Relaxed structures: Sn2SeTe

The amount of I in Sn2SeTe was varied, by putting it in place of one Te atom in cells of 32 and 16 atoms. In each cell the atoms and the lattice relaxed.

I substituting for Te in Sn2SeTe (R-3m), 12.5% I, relaxed in PBE (Quantum ESPRESSO):
{"group": "R3m", "cell": {"a": 8.837, "c": 43.629}, "sites": [["I", "3a", 0, 0, 0.1208], ["Se", "3a", 0, 0, 0.3713], ["Se", "3a", 0, 0, 0.6261], ["Se", "9b", 0.001, 0.5005, 0.6252], ["Se", "9b", 0.0022, 0.5011, 0.37], ["Sn", "3a", 0, 0, 0.0019], ["Sn", "3a", 0, 0, 0.2574], ["Sn", "3a", 0, 0, 0.502], ["Sn", "3a", 0, 0, 0.7472], ["Sn", "9b", 0.0053, 0.5026, 0.5036], ["Sn", "9b", 0.1683, 0.3366, 0.5909], ["Sn", "9b", 0.1728, 0.3456, 0.3344], ["Sn", "9b", 0.1767, 0.3534, 0.0777], ["Te", "3a", 0, 0, 0.8771], ["Te", "9b", 0.0011, 0.5005, 0.1207], ["Te", "9b", 0.1671, 0.3342, 0.2096]]}

I substituting for Te in Sn2SeTe (R-3m), 25% I, relaxed in PBE (Quantum ESPRESSO):
16
Lattice="-2.1683 3.7557 0 2.1683 3.7557 0 0 -2.5038 -30.4023" pbc="T T T"
Se 0 0 -28.728
Sn 0 2.504 -27.179
I 0 5.008 -24.872
Sn 0 0 -22.443
Te 0 2.504 -20.679
Sn 0 5.008 -18.472
Se 0 0 -16.932
Sn 0 2.504 -14.989
Se 0 5.008 -13.381
Sn 0 0 -11.529
Te 0 2.504 -9.615
Sn 0 5.008 -7.641
Te 0 0 -5.645
Sn 0 2.504 -3.748
Se 0 5.008 -1.882
Sn 0 0 -0.283
